Relaxed structures: NaYS2

In NaYS2, every S atom was replaced by O or Se. Each began in the structure of NaYS2, and the atoms and the lattice relaxed within its symmetry.

NaYSe2 (R-3m), relaxed in PBE (VASP):
{"group": "R-3m", "cell": {"a": 4.143, "c": 21.014}, "sites": [["Na", "3a", 0, 0, 0], ["Se", "6c", 0, 0, 0.2431], ["Y", "3b", 0, 0, 0.5]]}

NaYSe2 (R-3m), held on the lattice of NaYS2, relaxed in PBE (VASP):
{"group": "R-3m", "cell": {"a": 3.983, "c": 20.041}, "sites": [["Na", "3a", 0, 0, 0], ["Se", "6c", 0, 0, 0.2473], ["Y", "3b", 0, 0, 0.5]]}
